Relaxed structures: Y4AuZn

Biaxial strain was applied to Y4AuZn in the (001) plane. Positive strain is tensile. The atoms and the rest of the lattice relaxed, so that the only stress is the imposed one.

Y4AuZn (P4/mmm), relaxed in BEEF-vdW (VASP):
{"group": "P4/mmm", "cell": {"a": 3.587, "c": 12.451}, "sites": [["Au", "1a", 0, 0, 0], ["Y", "2g", 0, 0, 0.3577], ["Y", "2h", 0.5, 0.5, 0.1472], ["Zn", "1d", 0.5, 0.5, 0.5]]}

Y4AuZn (P4/mmm), -1.2% biaxial strain in the (001) plane, relaxed in r2SCAN (VASP):
{"group": "P4/mmm", "cell": {"a": 3.528, "c": 12.792}, "sites": [["Au", "1a", 0, 0, 0], ["Y", "2g", 0, 0, 0.3632], ["Y", "2h", 0.5, 0.5, 0.1405], ["Zn", "1d", 0.5, 0.5, 0.5]]}

Y4AuZn (P4/mmm), -1.2% biaxial strain in the (001) plane, relaxed in PBEsol (VASP):
{"group": "P4/mmm", "cell": {"a": 3.482, "c": 12.433}, "sites": [["Au", "1a", 0, 0, 0], ["Y", "2g", 0, 0, 0.3597], ["Y", "2h", 0.5, 0.5, 0.1447], ["Zn", "1d", 0.5, 0.5, 0.5]]}

Y4AuZn (P4/mmm), -1.2% biaxial strain in the (001) plane, relaxed in BEEF-vdW (VASP):
{"group": "P4/mmm", "cell": {"a": 3.545, "c": 12.614}, "sites": [["Au", "1a", 0, 0, 0], ["Y", "2g", 0, 0, 0.3577], ["Y", "2h", 0.5, 0.5, 0.1474], ["Zn", "1d", 0.5, 0.5, 0.5]]}

Y4AuZn (P4/mmm), +1.2% biaxial strain in the (001) plane, relaxed in r2SCAN (VASP):
{"group": "P4/mmm", "cell": {"a": 3.613, "c": 12.499}, "sites": [["Au", "1a", 0, 0, 0], ["Y", "2g", 0, 0, 0.3636], ["Y", "2h", 0.5, 0.5, 0.1395], ["Zn", "1d", 0.5, 0.5, 0.5]]}

Y4AuZn (P4/mmm), +1.2% biaxial strain in the (001) plane, relaxed in PBEsol (VASP):
{"group": "P4/mmm", "cell": {"a": 3.567, "c": 12.074}, "sites": [["Au", "1a", 0, 0, 0], ["Y", "2g", 0, 0, 0.3593], ["Y", "2h", 0.5, 0.5, 0.1437], ["Zn", "1d", 0.5, 0.5, 0.5]]}

Y4AuZn (P4/mmm), +1.2% biaxial strain in the (001) plane, relaxed in BEEF-vdW (VASP):
{"group": "P4/mmm", "cell": {"a": 3.631, "c": 12.273}, "sites": [["Au", "1a", 0, 0, 0], ["Y", "2g", 0, 0, 0.3572], ["Y", "2h", 0.5, 0.5, 0.1468], ["Zn", "1d", 0.5, 0.5, 0.5]]}

Y4AuZn (P4/mmm), +2.4% biaxial strain in the (001) plane, relaxed in r2SCAN (VASP):
{"group": "P4/mmm", "cell": {"a": 3.656, "c": 12.325}, "sites": [["Au", "1a", 0, 0, 0], ["Y", "2g", 0, 0, 0.3629], ["Y", "2h", 0.5, 0.5, 0.139], ["Zn", "1d", 0.5, 0.5, 0.5]]}

Y4AuZn (P4/mmm), +2.4% biaxial strain in the (001) plane, relaxed in PBEsol (VASP):
{"group": "P4/mmm", "cell": {"a": 3.609, "c": 11.858}, "sites": [["Au", "1a", 0, 0, 0], ["Y", "2g", 0, 0, 0.3577], ["Y", "2h", 0.5, 0.5, 0.143], ["Zn", "1d", 0.5, 0.5, 0.5]]}

Y4AuZn (P4/mmm), +2.4% biaxial strain in the (001) plane, relaxed in BEEF-vdW (VASP):
{"group": "P4/mmm", "cell": {"a": 3.674, "c": 12.076}, "sites": [["Au", "1a", 0, 0, 0], ["Y", "2g", 0, 0, 0.356], ["Y", "2h", 0.5, 0.5, 0.1463], ["Zn", "1d", 0.5, 0.5, 0.5]]}

Y4AuZn (P4/mmm), +2.4% biaxial strain in the (001) plane, other dimensions held, relaxed in r2SCAN (VASP):
{"group": "P4/mmm", "cell": {"a": 3.656, "c": 12.648}, "sites": [["Au", "1a", 0, 0, 0], ["Y", "2g", 0, 0, 0.3641], ["Y", "2h", 0.5, 0.5, 0.1378], ["Zn", "1d", 0.5, 0.5, 0.5]]}

Y4AuZn (P4/mmm), +2.4% biaxial strain in the (001) plane, other dimensions held, relaxed in PBEsol (VASP):
{"group": "P4/mmm", "cell": {"a": 3.609, "c": 12.265}, "sites": [["Au", "1a", 0, 0, 0], ["Y", "2g", 0, 0, 0.3608], ["Y", "2h", 0.5, 0.5, 0.1413], ["Zn", "1d", 0.5, 0.5, 0.5]]}

Y4AuZn (P4/mmm), +2.4% biaxial strain in the (001) plane, other dimensions held, relaxed in BEEF-vdW (VASP):
{"group": "P4/mmm", "cell": {"a": 3.674, "c": 12.448}, "sites": [["Au", "1a", 0, 0, 0], ["Y", "2g", 0, 0, 0.3579], ["Y", "2h", 0.5, 0.5, 0.1453], ["Zn", "1d", 0.5, 0.5, 0.5]]}
